Rb3IrO4 (I4/mmm)

The starting structure is a calculated one, made by putting other elements into a structure from the Materials Project or the Crystallography Open Database and relaxing it with the learned potential PET-OMat.

How was it computed?
Structure relaxed by r2SCAN in our DFT code. Relaxed separately: PBEsol (our DFT code), the machine-learned potential SevenNet-0 and the hybrid HSE06 (our DFT code).

Computing times, on virtual CPUs of a shared AMD EPYC server
Method | k-points | One run
r2SCAN (our DFT code) | 9×9×9 | 88 s on 2 CPUs
r2SCAN (VASP) | 9×9×9 | not given
PBEsol (our DFT code) | 9×9×9 | 84 s on 1 CPU
r2SCAN+D3(BJ)-ATM (our DFT code) | 9×9×9 | 64 s on 1 CPU
TM (VASP) | 9×9×9 | not given
HSE06 (our DFT code) | 2×2×2 | 29 s on 1 CPU
HISS (our DFT code) | 2×2×2 | 40 s on 1 CPU
SevenNet-0 | n/a | under 1 s on 1 CPU
One run is the wall time to compute the 8-atom cell from scratch, at fixed geometry with those k-points, plus any analysis of its bands, orbitals and charges, which differs between methods. Semilocal runs correct the energies, forces and stresses of HSE06 (our DFT code) and HISS (our DFT code) for a coarse k-mesh, and a single run's time leaves them out.

r2SCAN often misses the gap of magnetic compounds like this one. The density of states is a broadened average over interpolated bands, and can be 20% or more from the value at the Fermi level itself. Bulk Rb3IrO4 was computed with parallel spins. At its relaxed geometry under PBEsol, the lower of two antiparallel starts ends within 15 meV per magnetic atom, so the true order is left open.

Where are the atoms?
{"space_group": "I4/mmm (No. 139)", "abc_angstrom": [6.542, 6.542, 7.412], "angles": [90, 90, 90], "sites": [["O", "8h", 0.2999, 0.2999, 0], ["Rb", "2a", 0, 0, 0], ["Rb", "4d", 0, 0.5, 0.25], ["Ir", "2b", 0, 0, 0.5]]}

Ir has 4 O at 1.85 Å.

What is known of its stability?
At 0 K, PBEsol finds no imaginary vibration at the zone centre, though SevenNet-0 finds it unstable, with imaginary vibration at the zone centre (down to 67i cm⁻¹).

What does the calculation predict?
Formation energy (eV/atom): r2SCAN gives −1.365, PBEsol gives −1.242, SevenNet-0 gives −1.212, HSE06 gives −1.160
Bulk modulus (GPa): PBEsol gives 36, SevenNet-0 gives 29
Density of states within 0.4 eV of E_F (states/eV per atom): PBEsol gives 0.40
Shear modulus (GPa): PBEsol gives 18, SevenNet-0 gives 12